RbSnH2 (C2)

RbSnH2 was built from RbGeH2 (C2) by replacing Ge by Sn.

Our DFT code relaxed the cell in r2SCAN, with our DFT code's soft PAW datasets, plane waves to 500 eV, Gaussian smearing of 0.02 eV. A copy was also relaxed with the hybrid HSE06 (our DFT code) and PBEsol (our DFT code).

Computing times, on virtual CPUs of a shared AMD EPYC server
Method | k-points | One run
r2SCAN (our DFT code) | 6×6×5 | 84 s on 1 CPU
PBEsol (our DFT code) | 6×6×5 | 50 s on 1 CPU
r2SCAN+SOC (our DFT code) | 6×6×5 | 2.5 min on 2 CPUs
HSE06 (our DFT code) | 3×3×2 | 49 s on 1 CPU
N12-SX (VASP) | 3×3×2 | not given
One run is the wall time to compute the 8-atom cell from scratch, at fixed geometry with those k-points, plus any analysis of its bands, orbitals and charges, which differs between methods. Semilocal runs correct the energies, forces and stresses of HSE06 (our DFT code) and N12-SX (VASP) for a coarse k-mesh, and a single run's time leaves them out.

The HSE06 k-mesh is coarse, which can put its gap about 0.05 eV off.

The crystal is monoclinic (C2). Its primitive cell in JSON:
{"lattice_angstrom": [[6.3751, -2.7678, -0.0275], [6.3751, 2.7678, -0.0275], [-5.6546, 0.0, 6.6761]], "species": ["H", "H", "H", "H", "Sn", "Sn", "Rb", "Rb"], "fractional": [[0.2078, 0.815, 0.8257], [0.185, 0.7922, 0.1743], [0.6963, 0.6561, 0.3503], [0.3439, 0.3037, 0.6497], [0.5291, 0.4897, 0.8397], [0.5103, 0.4709, 0.1603], [0.2444, 0.2234, 0.2482], [0.7766, 0.7556, 0.7518]]}

Rb has 5 H at 2.90 to 3.19 Å.

At 0 K, r2SCAN finds no imaginary vibration at the zone centre, though PBEsol finds almost no stiffness against one strain.

Property | r2SCAN | HSE06 | PBEsol
Band gap (eV) | 2.14 | 2.41 | 1.83
Formation energy (eV/atom) | −0.150 | −0.102 | −0.111
Volume per atom (Å³) | 29.34 | 30.07 | 27.79
Mean static permittivity | 5.7 | n/a | 6.3
Harmonic-mean electron mass (m_e) | 0.439 | 0.424 | 0.433
Mean electronic permittivity | 3.54 | n/a | 4.04

In r2SCAN the gap is indirect; the valence edge is mainly Sn p. LDA in the program VASP disagrees on the volume per atom, giving 25.59 Å³. The machine-learned potential MACE-MPA-0 has no result, as it relaxes the crystal to another structure.